Trigonal Hf4VCN4 from first principles

Hf4VCN4 was derived from Hf4ZrCN4 (R3m; itself made from HfN by substitution) by replacing Zr by V.

We optimised the atoms and lattice with plane-wave PBE in VASP, keeping the symmetry. We then ran TPSS (VASP) on the result. For comparison we relaxed it with the machine-learned potential SevenNet-l3i5.

Computing times, on virtual CPUs of a shared server
Method | k-points | One run
PBE (VASP) | 11×11×11 | 4.7 min on 16 CPUs
TPSS (VASP) | 11×11×11 | 32 min on 16 CPUs
SevenNet-l3i5 | n/a | under 1 s on 1 CPU
One run is the wall time to compute the 10-atom cell from scratch, at fixed geometry with those k-points, plus any analysis of its bands, orbitals and charges, which differs between methods.

The formation energy's elemental references include diamond-cubic C. The density of states is a broadened average over interpolated bands, and can be 20% or more from the value at the Fermi level itself. The spins were started parallel, and another order may lie lower.

Property | PBE | SevenNet-l3i5 | TPSS
Formation energy (eV/atom) | −1.445 | −1.470 | n/a
Spin moment per atom (μB) | 0.02 | n/a | 0.13
Volume per atom (Å³) | 11.29 | 11.33 | n/a
Bulk modulus (GPa) | n/a | 251 | n/a
Density of states at E_F (states/eV per atom) | 0.43 | n/a | 0.46

It has no band gap in PBE, and the states at the Fermi level are mainly V d and Hf d. In Quantum ESPRESSO, PBE converged to another spin state.

At 0 K, SevenNet-l3i5 finds it unstable, with imaginary vibration in a supercell of 40 atoms (down to 147i cm⁻¹).

{"space_group": "R3m (No. 160, hexagonal axes)", "abc_angstrom": [3.191, 3.191, 38.409], "angles": [90, 90, 120], "sites": [["C", "3a", 0, 0, 0.2977], ["N", "3a", 0, 0, 0.8958], ["N", "3a", 0, 0, 0.5026], ["N", "3a", 0, 0, 0.1028], ["N", "3a", 0, 0, 0.7012], ["V", "3a", 0, 0, 0.1991], ["Hf", "3a", 0, 0, 0.9988], ["Hf", "3a", 0, 0, 0.5961], ["Hf", "3a", 0, 0, 0.8044], ["Hf", "3a", 0, 0, 0.4014]]}